Relaxed structures: TiSi2O6

Biaxial strain was applied to TiSi2O6 in the (100) plane. Positive strain is tensile. Indices refer to the conventional cell of the ordered crystal (C2). The atoms and the rest of the lattice relaxed, so that the only stress is the imposed one.

TiSi2O6 (C2), -1% biaxial strain in the (100) plane, relaxed in PBE (SIESTA):
{"group": "C2", "cell": {"a": 9.39, "b": 4.839, "c": 5.555, "beta": 91.04}, "sites": [["O", "4c", 0.0858, 0.3316, 0.2216], ["O", "4c", 0.1333, 0.7675, 0.8549], ["O", "4c", 0.2236, 0.8969, 0.4105], ["Si", "4c", 0.2378, 0.2267, 0.3389], ["Ti", "2a", 0, 0.5547, 0]]}

TiSi2O6 (C2), -0.5% biaxial strain in the (100) plane, relaxed in PBEsol (VASP):
{"group": "C2", "cell": {"a": 9.414, "b": 4.94, "c": 5.66, "beta": 91.43}, "sites": [["O", "4c", 0.0971, 0.3303, 0.2061], ["O", "4c", 0.1258, 0.7459, 0.8414], ["O", "4c", 0.2226, 0.9209, 0.4299], ["Si", "4c", 0.2427, 0.2314, 0.3402], ["Ti", "2a", 0, 0.5429, 0]]}

TiSi2O6 (C2), -0.5% biaxial strain in the (100) plane, relaxed in PBE (SIESTA):
{"group": "C2", "cell": {"a": 9.368, "b": 4.863, "c": 5.583, "beta": 91.03}, "sites": [["O", "4c", 0.0859, 0.3315, 0.2212], ["O", "4c", 0.1331, 0.7647, 0.8547], ["O", "4c", 0.2229, 0.9001, 0.4133], ["Si", "4c", 0.2379, 0.2274, 0.3394], ["Ti", "2a", 0, 0.5528, 0]]}

TiSi2O6 (C2), +0.5% biaxial strain in the (100) plane, relaxed in PBEsol (VASP):
{"group": "C2", "cell": {"a": 9.389, "b": 4.99, "c": 5.717, "beta": 91.29}, "sites": [["O", "4c", 0.0986, 0.3285, 0.2034], ["O", "4c", 0.1242, 0.7389, 0.8393], ["O", "4c", 0.2216, 0.9302, 0.4378], ["Si", "4c", 0.2435, 0.2337, 0.3408], ["Ti", "2a", 0, 0.5375, 0]]}

TiSi2O6 (C2), +0.5% biaxial strain in the (100) plane, relaxed in PBE (SIESTA):
{"group": "C2", "cell": {"a": 9.323, "b": 4.912, "c": 5.639, "beta": 90.94}, "sites": [["O", "4c", 0.0861, 0.331, 0.2203], ["O", "4c", 0.1327, 0.7591, 0.854], ["O", "4c", 0.2217, 0.9066, 0.4189], ["Si", "4c", 0.2382, 0.2288, 0.3403], ["Ti", "2a", 0, 0.5488, 0]]}

TiSi2O6 (C2), +1% biaxial strain in the (100) plane, relaxed in PBE (SIESTA):
{"group": "C2", "cell": {"a": 9.302, "b": 4.936, "c": 5.667, "beta": 90.91}, "sites": [["O", "4c", 0.0862, 0.3307, 0.2198], ["O", "4c", 0.1325, 0.7561, 0.8537], ["O", "4c", 0.221, 0.9102, 0.4221], ["Si", "4c", 0.2384, 0.2297, 0.3407], ["Ti", "2a", 0, 0.5467, 0]]}

TiSi2O6 (C2), +1% biaxial strain in the (100) plane, other dimensions held, relaxed in PBEsol (VASP):
{"group": "C2", "cell": {"a": 9.403, "b": 5.015, "c": 5.745, "beta": 91.39}, "sites": [["O", "4c", 0.1011, 0.3275, 0.1997], ["O", "4c", 0.1221, 0.7347, 0.8359], ["O", "4c", 0.2213, 0.9354, 0.4419], ["Si", "4c", 0.2448, 0.2349, 0.3409], ["Ti", "2a", 0, 0.5349, 0]]}

TiSi2O6 (C2), +1% biaxial strain in the (100) plane, other dimensions held, relaxed in PBE (SIESTA):
{"group": "C2", "cell": {"a": 9.348, "b": 4.936, "c": 5.667, "beta": 91.02}, "sites": [["O", "4c", 0.0881, 0.3308, 0.2175], ["O", "4c", 0.1312, 0.7558, 0.8517], ["O", "4c", 0.2215, 0.9102, 0.4217], ["Si", "4c", 0.2392, 0.2298, 0.3404], ["Ti", "2a", 0, 0.5468, 0]]}
